Relaxed structures: ZnCdO2

Biaxial strain was applied to ZnCdO2 in the (010) plane. Positive strain is tensile. Indices refer to the conventional cell of the ordered crystal (Cm). The atoms and the rest of the lattice relaxed, so that the only stress is the imposed one.

ZnCdO2 (Cm), relaxed in PBE (GPAW):
{"group": "Cm", "cell": {"a": 12.549, "b": 3.439, "c": 6.044, "beta": 117.87}, "sites": [["Cd", "2a", 0.2565, 0.5, 0.4228], ["Cd", "2a", 0.4925, 0.5, 0.3221], ["O", "2a", 0.1895, 0, 0.5432], ["O", "2a", 0.19, 0.5, 0.0093], ["O", "2a", 0.4265, 0, 0.0658], ["O", "2a", 0.4558, 0.5, 0.6474], ["Zn", "2a", 0.0059, 0.5, 0.8433], ["Zn", "2a", 0.2438, 0, 0.9068]]}

ZnCdO2 (Cm), -2% biaxial strain in the (010) plane, relaxed in PBE (GPAW):
{"group": "Cm", "cell": {"a": 12.298, "b": 3.525, "c": 5.923, "beta": 117.87}, "sites": [["Cd", "2a", 0.2557, 0.5, 0.4262], ["Cd", "2a", 0.4893, 0.5, 0.3157], ["O", "2a", 0.19, 0, 0.5385], ["O", "2a", 0.1922, 0.5, 0.0071], ["O", "2a", 0.427, 0, 0.0697], ["O", "2a", 0.4587, 0.5, 0.6555], ["Zn", "2a", 0.0059, 0.5, 0.8413], ["Zn", "2a", 0.2416, 0, 0.9066]]}

ZnCdO2 (Cm), -1% biaxial strain in the (010) plane, relaxed in PBE (GPAW):
{"group": "Cm", "cell": {"a": 12.423, "b": 3.481, "c": 5.983, "beta": 117.87}, "sites": [["Cd", "2a", 0.2561, 0.5, 0.4244], ["Cd", "2a", 0.491, 0.5, 0.319], ["O", "2a", 0.1897, 0, 0.5409], ["O", "2a", 0.1911, 0.5, 0.0082], ["O", "2a", 0.4268, 0, 0.0676], ["O", "2a", 0.4572, 0.5, 0.6513], ["Zn", "2a", 0.0059, 0.5, 0.8423], ["Zn", "2a", 0.2428, 0, 0.9068]]}

ZnCdO2 (Cm), +1% biaxial strain in the (010) plane, relaxed in PBE (GPAW):
{"group": "Cm", "cell": {"a": 12.674, "b": 3.399, "c": 6.104, "beta": 117.87}, "sites": [["Cd", "2a", 0.2568, 0.5, 0.4214], ["Cd", "2a", 0.4939, 0.5, 0.325], ["O", "2a", 0.189, 0.5, 0.0103], ["O", "2a", 0.1893, 0, 0.5452], ["O", "2a", 0.4263, 0, 0.0642], ["O", "2a", 0.4546, 0.5, 0.6437], ["Zn", "2a", 0.0059, 0.5, 0.8441], ["Zn", "2a", 0.2447, 0, 0.9068]]}

ZnCdO2 (Cm), +2% biaxial strain in the (010) plane, relaxed in PBE (GPAW):
{"group": "Cm", "cell": {"a": 12.8, "b": 3.361, "c": 6.165, "beta": 117.87}, "sites": [["Cd", "2a", 0.2571, 0.5, 0.4201], ["Cd", "2a", 0.4951, 0.5, 0.3275], ["O", "2a", 0.1882, 0.5, 0.0112], ["O", "2a", 0.1891, 0, 0.547], ["O", "2a", 0.4262, 0, 0.0629], ["O", "2a", 0.4535, 0.5, 0.6404], ["Zn", "2a", 0.0059, 0.5, 0.8449], ["Zn", "2a", 0.2455, 0, 0.9067]]}

ZnCdO2 (Cm), +2% biaxial strain in the (010) plane, other dimensions held, relaxed in PBE (GPAW):
{"group": "Cm", "cell": {"a": 12.8, "b": 3.439, "c": 6.165, "beta": 117.87}, "sites": [["Cd", "2a", 0.2562, 0.5, 0.4214], ["Cd", "2a", 0.4942, 0.5, 0.3255], ["O", "2a", 0.1889, 0.5, 0.0096], ["O", "2a", 0.1897, 0, 0.5455], ["O", "2a", 0.4271, 0, 0.066], ["O", "2a", 0.4539, 0.5, 0.6429], ["Zn", "2a", 0.0055, 0.5, 0.843], ["Zn", "2a", 0.2452, 0, 0.9068]]}
